Relaxed structures: NbOBr3

In NbOBr3, one Br atom in 24 (1-fold site) was replaced by Cl, Se or I. All runs used one cell of 40 atoms, in which the atoms and the lattice relaxed.

NbOBr3 (P-421m), relaxed in HSE06+D3 (VASP):
{"group": "P-42_1m", "cell": {"a": 11.868, "c": 3.909}, "sites": [["Br", "4e", 0.1024, 0.3976, 0.2638], ["Br", "8f", 0.1007, 0.8249, 0.2542], ["Nb", "4e", 0.1225, 0.6225, 0.1973], ["O", "4e", 0.1138, 0.6138, 0.7489]]}

NbOBr3 (P-421m), relaxed in rVV10 (our DFT code):
{"group": "P-42_1m", "cell": {"a": 11.575, "c": 3.912}, "sites": [["Br", "4e", 0.1084, 0.3916, 0.2613], ["Br", "8f", 0.1075, 0.8393, 0.2531], ["Nb", "4e", 0.1274, 0.6274, 0.2087], ["O", "4e", 0.1174, 0.6174, 0.7455]]}

NbOBr3 (P-421m), relaxed in r2SCAN+rVV10 (our DFT code):
{"group": "P-42_1m", "cell": {"a": 11.574, "c": 3.885}, "sites": [["Br", "4e", 0.1067, 0.3933, 0.2619], ["Br", "8f", 0.1059, 0.8346, 0.2532], ["Nb", "4e", 0.1255, 0.6255, 0.2039], ["O", "4e", 0.1153, 0.6153, 0.7458]]}

Cl substituting for Br (1-fold site) in NbOBr3 (P-421m), 1 in 24, relaxed in HSE06+D3 (VASP):
40
Lattice="0.0014 0.0023 7.8185 11.9005 0.0111 0.0022 0.0112 11.7987 0.0033" pbc="T T T"
Nb 4.483 1.463 0.77
Nb 7.397 10.34 0.776
Cl 2.235 1.217 0.991
Br 7.155 1.212 1.033
Br 4.744 3.863 0.996
O 10.573 4.55 0.986
O 1.347 7.27 0.984
Br 7.129 7.94 1
Br 4.724 10.591 1.035
Br 9.795 10.599 1
O 4.599 1.36 2.927
Br 10.76 2.047 2.91
Br 1.236 4.7 2.877
Br 8.072 4.684 2.914
Br 3.849 7.12 2.92
Br 10.685 7.116 2.881
Br 1.179 9.774 2.915
O 7.293 10.439 2.932
Nb 10.473 4.441 3.142
Nb 1.45 7.375 3.14
Nb 4.493 1.468 4.678
Nb 7.4 10.339 4.686
Br 2.088 1.221 4.908
Br 7.16 1.213 4.947
Br 4.763 3.864 4.909
O 10.577 4.544 4.894
O 1.349 7.28 4.893
Br 7.134 7.939 4.902
Br 4.731 10.595 4.948
Br 9.799 10.599 4.903
O 4.592 1.362 6.837
Br 10.758 2.047 6.842
Br 1.238 4.699 6.786
Br 8.072 4.685 6.826
Br 3.85 7.123 6.828
Br 10.684 7.119 6.788
Br 1.182 9.776 6.83
O 7.289 10.444 6.842
Nb 1.45 7.376 7.05
Nb 10.473 4.443 7.051

Cl substituting for Br (1-fold site) in NbOBr3 (P-421m), 1 in 24, relaxed in r2SCAN+D3(BJ) (our DFT code):
40
Lattice="0.0013 0.0013 7.7872 11.6475 0.0124 0.0019 0.0124 11.5806 0.0018" pbc="T T T"
Nb 4.353 1.462 0.788
Nb 7.27 10.126 0.792
Cl 2.081 1.235 0.988
Br 7.042 1.23 1.021
Br 4.6 3.88 0.991
O 10.33 4.455 0.992
O 1.332 7.15 0.989
Br 7.03 7.709 0.993
Br 4.582 10.358 1.023
Br 9.686 10.352 0.99
O 4.484 1.35 2.905
Br 10.479 1.919 2.891
Br 1.252 4.575 2.875
Br 7.799 4.552 2.905
Br 3.868 7.034 2.908
Br 10.416 7.026 2.878
Br 1.215 9.685 2.896
O 7.153 10.237 2.909
Nb 10.219 4.333 3.108
Nb 1.448 7.267 3.106
Nb 4.371 1.466 4.679
Nb 7.274 10.124 4.686
Br 1.951 1.239 4.887
Br 7.054 1.231 4.917
Br 4.619 3.885 4.886
O 10.329 4.445 4.884
O 1.337 7.153 4.883
Br 7.036 7.706 4.885
Br 4.589 10.36 4.916
Br 9.691 10.356 4.887
O 4.478 1.35 6.801
Br 10.478 1.918 6.816
Br 1.253 4.576 6.768
Br 7.8 4.554 6.797
Br 3.868 7.034 6.795
Br 10.417 7.028 6.769
Br 1.214 9.687 6.812
O 7.155 10.236 6.803
Nb 10.22 4.334 7.003
Nb 1.449 7.268 7

Cl substituting for Br (1-fold site) in NbOBr3 (P-421m), 1 in 24, relaxed in r2SCAN+rVV10 (our DFT code):
40
Lattice="0.0018 0.0016 7.7704 11.5813 0.02 0.0028 0.0199 11.516 0.0023" pbc="T T T"
Nb 4.324 1.462 0.791
Nb 7.237 10.065 0.796
Cl 2.05 1.243 0.983
Br 7.015 1.234 1.019
Br 4.568 3.882 0.987
O 10.273 4.435 0.99
O 1.332 7.111 0.989
Br 7.007 7.645 0.992
Br 4.548 10.295 1.022
Br 9.657 10.29 0.99
O 4.46 1.349 2.897
Br 10.413 1.894 2.888
Br 1.258 4.541 2.869
Br 7.738 4.524 2.904
Br 3.87 7.01 2.904
Br 10.35 7.004 2.878
Br 1.222 9.654 2.896
O 7.124 10.183 2.901
Nb 10.16 4.31 3.095
Nb 1.448 7.233 3.094
Nb 4.343 1.465 4.675
Nb 7.244 10.064 4.681
Br 7.027 1.236 4.908
Br 1.922 1.25 4.872
Br 4.585 3.885 4.872
O 10.273 4.426 4.876
O 1.331 7.119 4.875
Br 7.013 7.646 4.871
Br 4.56 10.294 4.907
Br 9.664 10.29 4.869
O 4.454 1.349 6.785
Br 10.414 1.894 6.807
Br 1.257 4.541 6.753
Br 7.739 4.526 6.79
Br 3.87 7.011 6.791
Br 10.353 7.004 6.751
Br 1.224 9.656 6.796
O 7.123 10.183 6.786
Nb 10.161 4.312 6.982
Nb 1.449 7.234 6.98

Se substituting for Br (1-fold site) in NbOBr3 (P-421m), 1 in 24, spin-polarized, relaxed in HSE06+D3 (VASP):
40
Lattice="0.0025 -0.0018 7.818 11.857 0.0056 0.0036 0.0055 11.8819 -0.0026" pbc="T T T"
Nb 4.486 1.458 0.777
Nb 7.414 10.436 0.77
Se 2.055 1.206 0.966
Br 4.819 3.868 0.995
O 10.512 4.608 0.984
O 1.375 7.289 0.98
Br 7.161 8.031 0.995
Br 4.757 10.665 1.024
Br 9.819 10.685 0.998
Br 7.177 1.209 1.056
O 4.456 1.334 2.926
Br 10.671 2.1 2.909
Br 1.23 4.723 2.87
Br 8.014 4.761 2.925
Br 3.881 7.13 2.911
Br 10.666 7.167 2.882
Br 1.221 9.791 2.91
O 7.299 10.532 2.931
Nb 10.414 4.503 3.142
Nb 1.482 7.389 3.137
Nb 4.405 1.433 4.686
Nb 7.387 10.436 4.683
Br 1.991 1.159 4.925
Br 7.069 1.225 4.941
Br 4.673 3.831 4.891
O 10.521 4.6 4.894
O 1.379 7.286 4.889
Br 7.143 8.035 4.906
Br 4.707 10.653 4.932
Br 9.784 10.736 4.903
O 4.471 1.336 6.833
Br 10.662 2.099 6.833
Br 1.228 4.722 6.789
Br 8.012 4.763 6.823
Br 3.88 7.128 6.824
Br 10.665 7.167 6.786
Br 1.219 9.789 6.823
O 7.305 10.54 6.835
Nb 1.481 7.386 7.046
Nb 10.41 4.505 7.051

Se substituting for Br (1-fold site) in NbOBr3 (P-421m), 1 in 24, spin-polarized, relaxed in rVV10 (our DFT code):
40
Lattice="0.003 -0.0026 7.8197 11.5762 0.0038 0.0044 0.0037 11.553 -0.0038" pbc="T T T"
Nb 4.273 1.47 0.83
Nb 7.281 10.1 0.815
Se 1.807 1.244 0.97
Br 7.059 1.248 1.035
Br 4.581 3.935 0.99
O 10.226 4.438 0.998
O 1.377 7.134 0.993
Br 7.055 7.638 0.992
Br 4.562 10.292 1.017
Br 9.741 10.307 0.99
O 4.338 1.342 2.916
Br 10.349 1.861 2.906
Br 1.271 4.518 2.879
Br 7.659 4.533 2.927
Br 3.951 7.02 2.918
Br 10.341 7.036 2.895
Br 1.261 9.699 2.913
O 7.165 10.195 2.919
Nb 10.109 4.318 3.096
Nb 1.502 7.244 3.089
Nb 4.283 1.462 4.739
Nb 7.27 10.071 4.729
Br 1.808 1.23 4.896
Br 6.996 1.262 4.94
Br 4.529 3.912 4.893
O 10.232 4.423 4.909
O 1.382 7.132 4.903
Br 7.055 7.62 4.9
Br 4.539 10.286 4.92
Br 9.722 10.334 4.899
O 4.322 1.334 6.822
Br 10.349 1.861 6.847
Br 1.272 4.521 6.802
Br 7.659 4.534 6.834
Br 3.952 7.022 6.831
Br 10.341 7.039 6.799
Br 1.263 9.703 6.829
O 7.167 10.202 6.82
Nb 10.11 4.321 7.006
Nb 1.502 7.244 7

Se substituting for Br (1-fold site) in NbOBr3 (P-421m), 1 in 24, spin-polarized, relaxed in r2SCAN+D3(BJ) (our DFT code):
40
Lattice="0.0025 -0.0021 7.787 11.6351 0.0039 0.0037 0.0038 11.6421 -0.003" pbc="T T T"
Nb 4.362 1.458 0.796
Nb 7.297 10.196 0.789
Se 1.916 1.219 0.952
Br 7.072 1.228 1.044
Br 4.658 3.887 0.989
O 10.3 4.498 0.989
O 1.362 7.158 0.985
Br 7.07 7.773 0.988
Br 4.625 10.404 1.016
Br 9.72 10.423 0.992
O 4.359 1.324 2.905
Br 10.427 1.959 2.897
Br 1.248 4.585 2.863
Br 7.773 4.61 2.916
Br 3.899 7.039 2.903
Br 10.425 7.06 2.877
Br 1.243 9.691 2.9
O 7.177 10.302 2.911
Nb 10.19 4.38 3.107
Nb 1.483 7.27 3.101
Nb 4.308 1.44 4.689
Nb 7.278 10.187 4.686
Br 1.875 1.199 4.908
Br 6.986 1.241 4.917
Br 4.561 3.855 4.871
O 10.31 4.488 4.883
O 1.365 7.156 4.878
Br 7.057 7.77 4.883
Br 4.583 10.398 4.905
Br 9.694 10.456 4.881
O 4.376 1.322 6.796
Br 10.411 1.958 6.81
Br 1.244 4.584 6.769
Br 7.769 4.613 6.798
Br 3.898 7.036 6.799
Br 10.424 7.062 6.766
Br 1.24 9.688 6.799
O 7.18 10.311 6.798
Nb 10.184 4.382 7
Nb 1.481 7.267 6.996

Se substituting for Br (1-fold site) in NbOBr3 (P-421m), 1 in 24, spin-polarized, relaxed in r2SCAN+rVV10 (our DFT code):
40
Lattice="0.003 -0.0024 7.7673 11.5662 0.0021 0.0044 0.002 11.5783 -0.0035" pbc="T T T"
Nb 4.325 1.453 0.801
Nb 7.26 10.136 0.792
Se 1.879 1.22 0.952
Br 7.042 1.231 1.04
Br 4.614 3.884 0.985
O 10.236 4.472 0.99
O 1.355 7.118 0.985
Br 7.041 7.711 0.983
Br 4.586 10.335 1.012
Br 9.685 10.356 0.986
O 4.329 1.315 2.895
Br 10.35 1.928 2.892
Br 1.249 4.548 2.857
Br 7.703 4.574 2.91
Br 3.898 7.008 2.897
Br 10.353 7.031 2.873
Br 1.248 9.656 2.894
O 7.138 10.244 2.9
Nb 10.121 4.351 3.094
Nb 1.48 7.234 3.088
Nb 4.277 1.436 4.684
Nb 7.242 10.125 4.679
Br 1.841 1.203 4.892
Br 6.955 1.244 4.903
Br 4.525 3.852 4.857
O 10.245 4.462 4.874
O 1.359 7.116 4.868
Br 7.027 7.706 4.869
Br 4.546 10.329 4.89
Br 9.66 10.386 4.867
O 4.345 1.312 6.776
Br 10.335 1.927 6.795
Br 1.246 4.548 6.753
Br 7.699 4.577 6.784
Br 3.897 7.006 6.783
Br 10.352 7.033 6.751
Br 1.247 9.654 6.783
O 7.14 10.254 6.778
Nb 10.116 4.353 6.978
Nb 1.479 7.23 6.973

I substituting for Br (1-fold site) in NbOBr3 (P-421m), 1 in 24, relaxed in rVV10 (our DFT code):
40
Lattice="-0.0001 0.0003 7.8223 11.5888 -0.025 -0.0001 -0.0249 11.6812 0.0004" pbc="T T T"
Nb 4.358 1.466 0.823
Nb 7.281 10.202 0.817
I 1.697 1.203 0.989
Br 7.079 1.254 1.025
Br 4.549 3.925 0.99
O 10.183 4.47 0.994
O 1.372 7.165 0.996
Br 7.06 7.748 0.988
Br 4.558 10.406 1.021
Br 9.739 10.437 0.992
O 4.434 1.344 2.919
Br 1.215 4.556 2.89
Br 7.61 4.629 2.924
Br 3.941 7.048 2.922
Br 10.332 7.091 2.883
Br 1.252 9.726 2.943
O 7.167 10.321 2.915
Br 10.241 1.916 2.955
Nb 10.061 4.377 3.096
Nb 1.488 7.273 3.096
Nb 4.319 1.46 4.737
Nb 7.273 10.208 4.728
Br 1.863 1.209 4.895
Br 7.051 1.255 4.927
Br 4.519 3.917 4.9
O 10.185 4.497 4.907
O 1.371 7.149 4.907
Br 7.048 7.753 4.9
Br 4.542 10.407 4.932
Br 9.729 10.44 4.903
O 4.445 1.345 6.824
Br 10.248 1.918 6.794
Br 1.216 4.558 6.802
Br 7.609 4.626 6.833
Br 3.942 7.048 6.834
Br 10.332 7.088 6.805
Br 1.253 9.724 6.809
O 7.167 10.324 6.828
Nb 10.059 4.375 7.003
Nb 1.489 7.273 7.006

I substituting for Br (1-fold site) in NbOBr3 (P-421m), 1 in 24, relaxed in r2SCAN+D3(BJ) (our DFT code):
40
Lattice="0 0.0011 7.7877 11.6314 -0.025 0.0001 -0.0248 11.7766 0.0016" pbc="T T T"
Nb 4.389 1.44 0.794
Nb 7.287 10.324 0.791
I 1.762 1.177 0.988
Br 7.072 1.234 1.026
Br 4.593 3.866 0.988
O 10.239 4.54 0.988
O 1.352 7.191 0.989
Br 7.064 7.904 0.986
Br 4.605 10.525 1.022
Br 9.709 10.567 0.99
O 4.473 1.321 2.909
Br 10.301 2.019 2.933
Br 1.186 4.625 2.875
Br 7.704 4.71 2.906
Br 3.887 7.057 2.911
Br 10.402 7.118 2.867
Br 1.24 9.718 2.923
O 7.176 10.441 2.908
Nb 10.12 4.446 3.107
Nb 1.468 7.298 3.107
Nb 4.359 1.434 4.691
Nb 7.281 10.329 4.685
Br 1.939 1.177 4.877
Br 7.051 1.236 4.908
Br 4.563 3.856 4.882
O 10.241 4.56 4.882
O 1.354 7.179 4.882
Br 7.052 7.909 4.883
Br 4.592 10.523 4.914
Br 9.701 10.572 4.884
O 4.48 1.323 6.798
Br 10.307 2.02 6.769
Br 1.188 4.627 6.769
Br 7.702 4.71 6.802
Br 3.889 7.057 6.798
Br 10.401 7.115 6.774
Br 1.24 9.719 6.784
O 7.177 10.443 6.803
Nb 10.119 4.444 6.997
Nb 1.47 7.299 6.999

I substituting for Br (1-fold site) in NbOBr3 (P-421m), 1 in 24, relaxed in r2SCAN+rVV10 (our DFT code):
40
Lattice="0.0001 0.0001 7.768 11.5716 -0.0264 0.0001 -0.0263 11.7074 0.0002" pbc="T T T"
Nb 4.358 1.436 0.797
Nb 7.257 10.258 0.793
I 1.729 1.177 0.983
Br 7.043 1.239 1.02
Br 4.552 3.862 0.983
O 10.185 4.511 0.987
O 1.351 7.147 0.988
Br 7.039 7.837 0.981
Br 4.571 10.448 1.016
Br 9.681 10.494 0.985
O 4.444 1.311 2.9
Br 10.236 1.984 2.928
Br 1.19 4.584 2.866
Br 7.643 4.669 2.903
Br 3.889 7.026 2.901
Br 10.338 7.086 2.861
Br 1.246 9.682 2.918
O 7.139 10.38 2.897
Nb 10.06 4.413 3.093
Nb 1.469 7.26 3.093
Nb 4.325 1.43 4.684
Nb 7.249 10.263 4.676
Br 1.903 1.177 4.862
Br 7.019 1.241 4.895
Br 4.523 3.854 4.867
O 10.187 4.534 4.872
O 1.349 7.136 4.872
Br 7.029 7.841 4.868
Br 4.556 10.447 4.9
Br 9.671 10.498 4.87
O 4.454 1.312 6.779
Br 10.242 1.987 6.753
Br 1.192 4.586 6.754
Br 7.643 4.668 6.786
Br 3.89 7.026 6.785
Br 10.338 7.084 6.757
Br 1.247 9.679 6.765
O 7.14 10.381 6.781
Nb 10.06 4.411 6.974
Nb 1.471 7.26 6.976
